Relaxed structures: LaBiFe2O6

Biaxial strain was applied to LaBiFe2O6 in the (0001) plane. Positive strain is tensile. The atoms and the rest of the lattice relaxed, so that the only stress is the imposed one.

LaBiFe2O6 (R32), spin-polarized, unstable to distortion according to a learned potential, relaxed in PBEsol (VASP):
{"group": "R32", "cell": {"a": 5.461, "c": 13.006}, "sites": [["Bi", "3a", 0, 0, 0], ["Fe", "6c", 0, 0, 0.2493], ["La", "3b", 0, 0, 0.5], ["O", "9d", 0, 0.4339, 0], ["O", "9e", 0, 0.5551, 0.5]]}

LaBiFe2O6 (R32), -0.8% biaxial strain in the (0001) plane, spin-polarized, relaxed in PBEsol (VASP):
{"group": "R32", "cell": {"a": 5.417, "c": 13.101}, "sites": [["Bi", "3a", 0, 0, 0], ["Fe", "6c", 0, 0, 0.2494], ["La", "3b", 0, 0, 0.5], ["O", "9d", 0, 0.4362, 0], ["O", "9e", 0, 0.5523, 0.5]]}

LaBiFe2O6 (R32), -1.6% biaxial strain in the (0001) plane, spin-polarized, relaxed in PBEsol (VASP):
{"group": "R32", "cell": {"a": 5.374, "c": 13.195}, "sites": [["Bi", "3a", 0, 0, 0], ["Fe", "6c", 0, 0, 0.2495], ["La", "3b", 0, 0, 0.5], ["O", "9d", 0, 0.4386, 0], ["O", "9e", 0, 0.5492, 0.5]]}

LaBiFe2O6 (R32), -2.4% biaxial strain in the (0001) plane, spin-polarized, relaxed in PBEsol (VASP):
{"group": "R32", "cell": {"a": 5.33, "c": 13.286}, "sites": [["Bi", "3a", 0, 0, 0], ["Fe", "6c", 0, 0, 0.2496], ["La", "3b", 0, 0, 0.5], ["O", "9d", 0, 0.4413, 0], ["O", "9e", 0, 0.5459, 0.5]]}

LaBiFe2O6 (R32), -2.4% biaxial strain in the (0001) plane, other dimensions held, spin-polarized, relaxed in PBEsol (VASP):
{"group": "R32", "cell": {"a": 5.33, "c": 13.006}, "sites": [["Bi", "3a", 0, 0, 0], ["Fe", "6c", 0, 0, 0.2497], ["La", "3b", 0, 0, 0.5], ["O", "9d", 0, 0.4416, 0], ["O", "9e", 0, 0.5467, 0.5]]}
